Relaxed structures: Cd2HgSTe2

In Cd2HgSTe2, every Hg atom was replaced by Mg or Zn. Each began in the structure of Cd2HgSTe2, and the atoms and the lattice relaxed within its symmetry.

Cd2HgSTe2 (I-4m2), relaxed in rSCAN (VASP):
{"group": "I-4m2", "cell": {"a": 4.504, "c": 18.821}, "sites": [["Cd", "4e", 0, 0, 0.3195], ["Hg", "2a", 0, 0, 0], ["S", "2c", 0, 0.5, 0.25], ["Te", "4f", 0, 0.5, 0.5907]]}

Cd2MgSTe2 (I-4m2), relaxed in r2SCAN (our DFT code):
{"group": "I-4m2", "cell": {"a": 4.47, "c": 18.734}, "sites": [["Cd", "4e", 0, 0, 0.3206], ["Mg", "2a", 0, 0, 0], ["S", "2c", 0, 0.5, 0.25], ["Te", "4f", 0, 0.5, 0.5879]]}

Cd2MgSTe2 (I-4m2), relaxed in rSCAN (VASP):
{"group": "I-4m2", "cell": {"a": 4.469, "c": 18.732}, "sites": [["Cd", "4e", 0, 0, 0.3208], ["Mg", "2a", 0, 0, 0], ["S", "2c", 0, 0.5, 0.25], ["Te", "4f", 0, 0.5, 0.5877]]}

Cd2MgSTe2 (I-4m2), relaxed in LDA (SIESTA):
{"group": "I-4m2", "cell": {"a": 4.398, "c": 18.462}, "sites": [["Cd", "4e", 0, 0, 0.3197], ["Mg", "2a", 0, 0, 0], ["S", "2c", 0, 0.5, 0.25], ["Te", "4f", 0, 0.5, 0.5893]]}

Cd2ZnSTe2 (I-4m2), relaxed in r2SCAN (our DFT code):
{"group": "I-4m2", "cell": {"a": 4.374, "c": 18.525}, "sites": [["Cd", "4e", 0, 0, 0.3242], ["S", "2c", 0, 0.5, 0.25], ["Te", "4f", 0, 0.5, 0.5808], ["Zn", "2a", 0, 0, 0]]}
